Relaxed structures: WCrCo2

In WCrCo2, one W atom in 8 was replaced by Hf or Ta. All runs used one cell of 32 atoms, in which the atoms and the lattice relaxed.

WCrCo2 (P4/mmm), relaxed in r2SCAN+SOC:
{"group": "P4/mmm", "cell": {"a": 3.598, "c": 3.614}, "sites": [["Co", "2e", 0, 0.5, 0.5], ["Cr", "1c", 0.5, 0.5, 0], ["W", "1a", 0, 0, 0]]}

WCrCo2 (P4/mmm), relaxed in HSE06:
{"group": "P4/mmm", "cell": {"a": 3.579, "c": 3.6}, "sites": [["Co", "2e", 0, 0.5, 0.5], ["Cr", "1c", 0.5, 0.5, 0], ["W", "1a", 0, 0, 0]]}

Hf substituting for W in WCrCo2 (P4/mmm), 1 in 8, relaxed in r2SCAN:
{"group": "I4/mmm", "cell": {"a": 10.24, "c": 7.225}, "sites": [["Co", "16k", 0.1246, 0.3754, 0.25], ["Co", "16m", 0.1274, 0.1274, 0.255], ["Cr", "8i", 0, 0.2567, 0], ["Cr", "8j", 0, 0.2507, 0.5], ["Hf", "2a", 0, 0, 0], ["W", "2b", 0, 0, 0.5], ["W", "4c", 0, 0.5, 0], ["W", "8h", 0.2486, 0.2486, 0]]}

Hf substituting for W in WCrCo2 (P4/mmm), 1 in 8, relaxed in PBEsol:
{"group": "I4/mmm", "cell": {"a": 10.204, "c": 7.201}, "sites": [["Co", "16k", 0.1247, 0.3753, 0.25], ["Co", "16m", 0.1273, 0.1273, 0.2554], ["Cr", "8i", 0, 0.2566, 0], ["Cr", "8j", 0, 0.2506, 0.5], ["Hf", "2a", 0, 0, 0], ["W", "2b", 0, 0, 0.5], ["W", "4c", 0, 0.5, 0], ["W", "8h", 0.2485, 0.2485, 0]]}

Hf substituting for W in WCrCo2 (P4/mmm), 1 in 8, relaxed in r2SCAN+SOC:
{"group": "I4/mmm", "cell": {"a": 10.239, "c": 7.223}, "sites": [["Co", "16k", 0.1247, 0.3753, 0.25], ["Co", "16m", 0.1274, 0.1274, 0.2549], ["Cr", "8i", 0, 0.2567, 0], ["Cr", "8j", 0, 0.2506, 0.5], ["Hf", "2a", 0, 0, 0], ["W", "2b", 0, 0, 0.5], ["W", "4c", 0, 0.5, 0], ["W", "8h", 0.2485, 0.2485, 0]]}

Hf substituting for W in WCrCo2 (P4/mmm), 1 in 8, relaxed in HSE06:
{"group": "I4/mmm", "cell": {"a": 10.191, "c": 7.194}, "sites": [["Co", "16k", 0.1246, 0.3754, 0.25], ["Co", "16m", 0.1274, 0.1274, 0.2541], ["Cr", "8i", 0, 0.2569, 0], ["Cr", "8j", 0, 0.2505, 0.5], ["Hf", "2a", 0, 0, 0], ["W", "2b", 0, 0, 0.5], ["W", "4c", 0, 0.5, 0], ["W", "8h", 0.249, 0.249, 0]]}

Ta substituting for W in WCrCo2 (P4/mmm), 1 in 8, relaxed in r2SCAN:
{"group": "I4/mmm", "cell": {"a": 10.205, "c": 7.227}, "sites": [["Co", "16k", 0.1248, 0.3752, 0.25], ["Co", "16m", 0.1261, 0.1261, 0.2522], ["Cr", "8i", 0, 0.2533, 0], ["Cr", "8j", 0, 0.2502, 0.5], ["Ta", "2a", 0, 0, 0], ["W", "2b", 0, 0, 0.5], ["W", "4c", 0, 0.5, 0], ["W", "8h", 0.2492, 0.2492, 0]]}

Ta substituting for W in WCrCo2 (P4/mmm), 1 in 8, relaxed in PBEsol:
{"group": "I4/mmm", "cell": {"a": 10.172, "c": 7.201}, "sites": [["Co", "16k", 0.1249, 0.3751, 0.25], ["Co", "16m", 0.1261, 0.1261, 0.2525], ["Cr", "8i", 0, 0.2532, 0], ["Cr", "8j", 0, 0.2502, 0.5], ["Ta", "2a", 0, 0, 0], ["W", "2b", 0, 0, 0.5], ["W", "4c", 0, 0.5, 0], ["W", "8h", 0.2492, 0.2492, 0]]}

Ta substituting for W in WCrCo2 (P4/mmm), 1 in 8, relaxed in r2SCAN+SOC:
{"group": "I4/mmm", "cell": {"a": 10.205, "c": 7.225}, "sites": [["Co", "16k", 0.1249, 0.3751, 0.25], ["Co", "16m", 0.1261, 0.1261, 0.2522], ["Cr", "8i", 0, 0.2533, 0], ["Cr", "8j", 0, 0.2502, 0.5], ["Ta", "2a", 0, 0, 0], ["W", "2b", 0, 0, 0.5], ["W", "4c", 0, 0.5, 0], ["W", "8h", 0.2492, 0.2492, 0]]}

Ta substituting for W in WCrCo2 (P4/mmm), 1 in 8, relaxed in HSE06:
{"group": "I4/mmm", "cell": {"a": 10.153, "c": 7.197}, "sites": [["Co", "16k", 0.1248, 0.3752, 0.25], ["Co", "16m", 0.1261, 0.1261, 0.2518], ["Cr", "8i", 0, 0.2534, 0], ["Cr", "8j", 0, 0.2501, 0.5], ["Ta", "2a", 0, 0, 0], ["W", "2b", 0, 0, 0.5], ["W", "4c", 0, 0.5, 0], ["W", "8h", 0.2493, 0.2493, 0]]}
